Relaxed structures: Cr3Si

Biaxial strain was applied to Cr3Si in the (110) plane. Positive strain is tensile. The atoms and the rest of the lattice relaxed, so that the only stress is the imposed one.

Cr3Si (Pm-3n), -2% biaxial strain in the (110) plane, relaxed in r2SCAN (VASP):
{"group": "Cccm", "cell": {"a": 6.198, "b": 6.414, "c": 4.383}, "sites": [["Cr", "4b", 0, 0.5, 0.25], ["Cr", "8l", 0.1252, 0.1244, 0.5], ["Si", "4e", 0.25, 0.25, 0]]}

Cr3Si (Pm-3n), -2% biaxial strain in the (110) plane, relaxed in PBEsol (VASP):
{"group": "Cccm", "cell": {"a": 6.187, "b": 6.401, "c": 4.375}, "sites": [["Cr", "4b", 0, 0.5, 0.25], ["Cr", "8l", 0.1252, 0.1245, 0.5], ["Si", "4e", 0.25, 0.25, 0]]}

Cr3Si (Pm-3n), -1% biaxial strain in the (110) plane, relaxed in r2SCAN (VASP):
{"group": "Cccm", "cell": {"a": 6.262, "b": 6.368, "c": 4.428}, "sites": [["Cr", "4b", 0, 0.5, 0.25], ["Cr", "8l", 0.1251, 0.1247, 0.5], ["Si", "4e", 0.25, 0.25, 0]]}

Cr3Si (Pm-3n), -1% biaxial strain in the (110) plane, relaxed in PBEsol (VASP):
{"group": "Cccm", "cell": {"a": 6.25, "b": 6.356, "c": 4.419}, "sites": [["Cr", "4b", 0, 0.5, 0.25], ["Cr", "8l", 0.1251, 0.1248, 0.5], ["Si", "4e", 0.25, 0.25, 0]]}

Cr3Si (Pm-3n), +1% biaxial strain in the (110) plane, relaxed in r2SCAN (VASP):
{"group": "Cccm", "cell": {"a": 6.284, "b": 6.388, "c": 4.517}, "sites": [["Cr", "4b", 0, 0.5, 0.25], ["Cr", "8l", 0.1252, 0.1248, 0.5], ["Si", "4e", 0.25, 0.25, 0]]}

Cr3Si (Pm-3n), +1% biaxial strain in the (110) plane, relaxed in PBEsol (VASP):
{"group": "Cccm", "cell": {"a": 6.273, "b": 6.376, "c": 4.509}, "sites": [["Cr", "4b", 0, 0.5, 0.25], ["Cr", "8l", 0.1252, 0.1248, 0.5], ["Si", "4e", 0.25, 0.25, 0]]}

Cr3Si (Pm-3n), +2% biaxial strain in the (110) plane, relaxed in r2SCAN (VASP):
{"group": "Cccm", "cell": {"a": 6.245, "b": 6.451, "c": 4.562}, "sites": [["Cr", "4b", 0, 0.5, 0.25], ["Cr", "8l", 0.1255, 0.1245, 0.5], ["Si", "4e", 0.25, 0.25, 0]]}

Cr3Si (Pm-3n), +2% biaxial strain in the (110) plane, relaxed in PBEsol (VASP):
{"group": "Cccm", "cell": {"a": 6.234, "b": 6.439, "c": 4.553}, "sites": [["Cr", "4b", 0, 0.5, 0.25], ["Cr", "8l", 0.1254, 0.1245, 0.5], ["Si", "4e", 0.25, 0.25, 0]]}

Cr3Si (Pm-3n), +2% biaxial strain in the (110) plane, other dimensions held, relaxed in r2SCAN (VASP):
{"group": "Cccm", "cell": {"a": 6.325, "b": 6.451, "c": 4.562}, "sites": [["Cr", "4b", 0, 0.5, 0.25], ["Cr", "8l", 0.1253, 0.1247, 0.5], ["Si", "4e", 0.25, 0.25, 0]]}

Cr3Si (Pm-3n), +2% biaxial strain in the (110) plane, other dimensions held, relaxed in PBEsol (VASP):
{"group": "Cccm", "cell": {"a": 6.313, "b": 6.439, "c": 4.553}, "sites": [["Cr", "4b", 0, 0.5, 0.25], ["Cr", "8l", 0.1252, 0.1247, 0.5], ["Si", "4e", 0.25, 0.25, 0]]}
